Relaxed structures: Ba2MgB2S6

One point defect at a time was put into Ba2MgB2S6: B vacancy; Ba interstitial. The perfect cell has 33 atoms. Its lattice was held, and the atoms relaxed.

Ba2MgB2S6 (C2/m), relaxed in HSE06:
{"group": "C2/m", "cell": {"a": 11.434, "b": 6.418, "c": 7.711, "beta": 117.88}, "sites": [["B", "4i", 0.0526, 0.5, 0.7676], ["Ba", "4i", 0.2061, 0, 0.705], ["Mg", "2a", 0, 0, 0], ["S", "4i", 0.2266, 0.5, 0.8383], ["S", "8j", 0.0395, 0.2565, 0.2767]]}

Ba2MgB2S6 (C2/m), relaxed in PBEsol:
{"group": "C2/m", "cell": {"a": 11.287, "b": 6.382, "c": 7.571, "beta": 118.33}, "sites": [["B", "4i", 0.0528, 0.5, 0.7624], ["Ba", "4i", 0.2083, 0, 0.7069], ["Mg", "2a", 0, 0, 0], ["S", "4i", 0.23, 0.5, 0.8349], ["S", "8j", 0.0405, 0.2551, 0.2828]]}

Ba2MgB2S6 (C2/m), relaxed in r2SCAN+D4:
{"group": "C2/m", "cell": {"a": 11.405, "b": 6.433, "c": 7.62, "beta": 118.43}, "sites": [["B", "4i", 0.0541, 0.5, 0.7648], ["Ba", "4i", 0.2084, 0, 0.7048], ["Mg", "2a", 0, 0, 0], ["S", "4i", 0.229, 0.5, 0.8339], ["S", "8j", 0.0383, 0.2569, 0.2784]]}

A neutral B vacancy in Ba2MgB2S6 (C2/m), 33-atom cell, spin-polarized, relaxed in HSE06:
32
Lattice="-3.6095 0 6.8143 7.8241 0 6.8208 5.7168 9.6266 0.0032" pbc="T T T"
B 4.312 6.497 1.568
S 5.25 8.037 1.803
Ba 2.3 3.348 2.064
Ba 5.477 3.23 4.793
Ba -0.221 0 4.85
S 2.582 1.575 4.914
S 2.602 8 4.866
S 8.299 8.051 4.917
S 8.317 4.755 4.96
S 2.6 4.872 4.956
B 3.451 0 5.178
B 3.482 6.446 5.244
S 5.202 0 5.629
S -0.528 3.142 5.791
S 5.189 6.484 5.794
Mg 7.498 0 6.674
Mg 2.128 3.256 6.836
Mg 7.845 6.37 6.839
S 4.673 3.111 7.915
S 10.39 6.516 7.918
S 0.36 0 8.129
B 6.42 3.13 8.385
S 7.357 1.59 8.621
S 1.47 1.828 8.708
S 7.246 4.705 8.746
S 1.529 4.921 8.743
S 7.187 7.798 8.711
Ba 4.223 0 8.798
Ba 4.407 6.278 8.882
Ba 7.584 6.397 11.611
S 4.709 1.626 11.684
B 5.589 3.181 12.061

A neutral B vacancy in Ba2MgB2S6 (C2/m), 33-atom cell, spin-polarized, relaxed in PBEsol:
32
Lattice="-3.5798 0 6.6707 7.7068 0 6.649 5.6433 9.5732 -0.0109" pbc="T T T"
B 4.206 6.417 1.583
S 5.133 7.972 1.812
S 5.043 4.831 1.927
Ba 2.206 3.343 1.996
Ba -0.217 0 4.712
S 2.553 1.575 4.734
Ba 5.422 3.201 4.728
S 2.585 7.969 4.711
S 8.196 7.999 4.723
S 8.23 4.737 4.783
S 2.586 4.836 4.794
B 3.42 0 5.009
B 3.459 6.413 5.075
S 5.172 0 5.471
S 5.174 6.465 5.642
S -0.469 3.109 5.653
Mg 7.475 0 6.531
Mg 2.051 3.223 6.643
Mg 7.694 6.35 6.632
S 4.516 3.125 7.762
S 10.16 6.448 7.751
S 0.275 0 7.989
B 6.269 3.156 8.243
S 7.197 1.601 8.472
S 1.413 1.724 8.517
S 7.056 7.849 8.507
Ba 4.228 0 8.573
S 7.107 4.742 8.587
Ba 4.269 6.231 8.655
S 4.648 1.605 11.371
Ba 7.485 6.372 11.387
B 5.523 3.16 11.735

A neutral B vacancy in Ba2MgB2S6 (C2/m), 33-atom cell, spin-polarized, relaxed in r2SCAN:
32
Lattice="-3.6276 0 6.7617 7.8262 0 6.7485 5.7269 9.6713 -0.0066" pbc="T T T"
B 4.293 6.521 1.56
S 5.226 8.07 1.793
S 5.132 4.944 1.9
Ba 2.281 3.349 2.039
Ba -0.22 0 4.795
Ba 5.499 3.249 4.752
S 2.618 8.034 4.828
S 2.592 1.578 4.861
S 8.343 4.774 4.894
S 2.616 4.897 4.901
S 8.319 8.094 4.854
B 3.465 0 5.113
B 3.503 6.473 5.181
S 5.226 0 5.547
S -0.502 3.167 5.711
S 5.225 6.505 5.705
Mg 7.508 0 6.61
Mg 2.112 3.267 6.767
Mg 7.839 6.404 6.761
S 4.634 3.134 7.866
S 10.361 6.537 7.859
S 0.31 0 8.074
B 6.392 3.15 8.315
S 7.325 1.601 8.548
S 1.448 1.832 8.639
S 7.175 7.839 8.633
Ba 4.199 0 8.715
S 7.231 4.727 8.655
Ba 4.38 6.323 8.794
Ba 7.598 6.423 11.507
S 4.718 1.638 11.583
B 5.602 3.199 11.936

A neutral B vacancy in Ba2MgB2S6 (C2/m), 33-atom cell, spin-polarized, relaxed in r2SCAN+D4:
32
Lattice="-3.6161 0 6.7068 7.7886 0 6.6869 5.7023 9.649 -0.01" pbc="T T T"
B 4.264 6.503 1.554
S 5.199 8.05 1.787
S 5.102 4.928 1.888
Ba 2.259 3.337 2.015
Ba 5.479 3.238 4.712
Ba -0.217 0 4.754
S 2.581 1.575 4.809
S 8.307 4.764 4.841
S 2.613 8.017 4.785
S 8.283 8.074 4.799
S 2.605 4.886 4.851
B 3.455 0 5.057
B 3.495 6.456 5.127
S 5.214 0 5.489
S -0.483 3.167 5.646
S 5.219 6.482 5.636
Mg 7.488 0 6.557
Mg 2.096 3.257 6.707
Mg 7.799 6.392 6.697
S 4.593 3.128 7.81
S 10.295 6.521 7.8
S 0.277 0 8.021
B 6.35 3.146 8.251
S 7.285 1.599 8.483
Ba 4.171 0 8.639
S 1.429 1.818 8.57
S 7.189 4.721 8.584
S 7.132 7.831 8.56
Ba 4.345 6.312 8.712
Ba 7.565 6.411 11.409
S 4.699 1.632 11.482
B 5.582 3.193 11.824

A neutral Ba interstitial in Ba2MgB2S6 (C2/m), 33-atom cell, relaxed in HSE06:
34
Lattice="-3.6095 0 6.8143 7.8241 0 6.8208 5.7168 9.6266 0.0032" pbc="T T T"
Ba 2.379 3.272 1.939
S 5.232 8.082 1.94
B 4.127 6.464 2.358
Ba 7.951 7.065 3.413
B 3.804 6.489 4.083
Ba 5.628 3.22 4.606
S 2.733 4.884 4.622
S 2.75 8.058 4.717
Ba -0.269 0.18 4.765
S 2.784 1.615 4.782
S 5.538 6.46 4.961
B 3.59 0.158 5.515
S -0.322 3.257 5.611
S 8.33 4.785 5.606
S 5.375 0.013 5.662
S 8.137 8.499 6.044
Mg 2.041 3.195 6.68
Mg 7.669 0.146 6.828
Ba 3.697 6.296 7.101
S 4.509 3.025 7.601
Mg 8.029 6.455 7.58
S 4.658 9.383 7.921
S 10.403 6.426 8.03
B 6.101 3.342 8.373
B 6.354 9.585 8.528
S 1.511 1.546 8.559
S 7.264 1.956 8.617
S 1.581 4.858 8.732
Ba 10.081 9.578 8.797
S 6.487 5.041 8.937
S 7.199 8.163 9.306
S 4.847 1.741 11.765
Ba 7.862 6.418 11.909
B 5.708 3.28 12.241

A neutral Ba interstitial in Ba2MgB2S6 (C2/m), 33-atom cell, relaxed in PBEsol:
34
Lattice="-3.5798 0 6.6707 7.7068 0 6.649 5.6433 9.5732 -0.0109" pbc="T T T"
Ba 2.311 3.276 1.829
S 5.177 8.027 1.911
B 4.075 6.423 2.31
Ba 7.869 7.088 3.36
B 3.76 6.451 4.028
Ba 5.547 3.183 4.5
S 2.694 4.849 4.515
S 2.727 1.611 4.578
S 2.708 8.016 4.623
Ba -0.26 0.192 4.652
S 5.502 6.413 4.896
B 3.545 0.179 5.348
S -0.296 3.257 5.391
S 5.332 0.029 5.48
S 8.181 4.74 5.468
S 8.01 8.514 5.96
Mg 1.995 3.188 6.49
Mg 7.624 0.108 6.64
Ba 3.637 6.223 6.992
S 4.393 2.992 7.438
Mg 7.832 6.41 7.379
S 4.538 9.315 7.712
S 10.22 6.404 7.837
B 5.988 3.304 8.212
B 6.239 9.541 8.316
S 1.453 1.561 8.364
S 7.151 1.914 8.425
S 1.516 4.806 8.548
Ba 9.932 9.529 8.546
S 6.361 5.002 8.802
S 7.09 8.128 9.106
S 4.758 1.717 11.417
Ba 7.747 6.386 11.629
B 5.613 3.257 11.899

A neutral Ba interstitial in Ba2MgB2S6 (C2/m), 33-atom cell, relaxed in r2SCAN:
34
Lattice="-3.6276 0 6.7617 7.8262 0 6.7485 5.7269 9.6713 -0.0066" pbc="T T T"
Ba 2.336 3.301 1.894
S 5.235 8.111 1.905
B 4.122 6.492 2.335
Ba 7.976 7.096 3.395
B 3.818 6.517 4.058
Ba 5.634 3.228 4.557
S 2.735 4.904 4.588
Ba -0.254 0.184 4.711
S 2.781 1.617 4.699
S 2.756 8.095 4.688
S 5.558 6.486 4.941
B 3.604 0.17 5.439
S -0.317 3.283 5.516
S 5.392 0.043 5.591
S 8.333 4.782 5.561
S 8.171 8.554 5.993
Mg 2.027 3.206 6.596
Mg 7.705 0.12 6.734
Ba 3.699 6.306 7.072
Mg 8 6.486 7.499
S 4.48 3.063 7.564
S 4.628 9.439 7.844
S 10.372 6.476 7.97
B 6.098 3.346 8.307
B 6.332 9.638 8.444
S 1.481 1.554 8.47
S 7.25 1.944 8.518
S 1.539 4.871 8.638
Ba 10.076 9.64 8.705
S 6.512 5.041 8.884
S 7.179 8.206 9.213
S 4.849 1.747 11.621
Ba 7.867 6.459 11.814
B 5.709 3.289 12.097

A neutral Ba interstitial in Ba2MgB2S6 (C2/m), 33-atom cell, relaxed in r2SCAN+D4:
34
Lattice="-3.6161 0 6.7068 7.7886 0 6.6869 5.7023 9.649 -0.01" pbc="T T T"
Ba 2.31 3.3 1.863
S 5.213 8.089 1.887
B 4.103 6.476 2.314
Ba 7.95 7.089 3.373
B 3.803 6.5 4.033
Ba 5.609 3.216 4.514
S 2.764 1.614 4.635
S 2.722 4.89 4.551
Ba -0.247 0.186 4.666
S 2.743 8.076 4.654
S 5.544 6.468 4.913
B 3.591 0.176 5.381
S -0.31 3.279 5.444
S 5.376 0.051 5.532
S 8.288 4.762 5.513
S 8.133 8.549 5.953
Mg 2.013 3.201 6.529
Mg 7.686 0.109 6.666
Ba 3.682 6.281 7.027
Mg 7.941 6.471 7.426
S 4.445 3.056 7.511
S 4.59 9.418 7.774
S 10.308 6.468 7.904
B 6.067 3.333 8.243
S 1.466 1.555 8.395
S 7.215 1.93 8.442
B 6.294 9.62 8.369
S 1.516 4.853 8.56
Ba 10.026 9.622 8.625
S 6.482 5.024 8.825
S 7.141 8.189 9.136
S 4.822 1.739 11.5
Ba 7.831 6.446 11.718
B 5.681 3.279 11.975
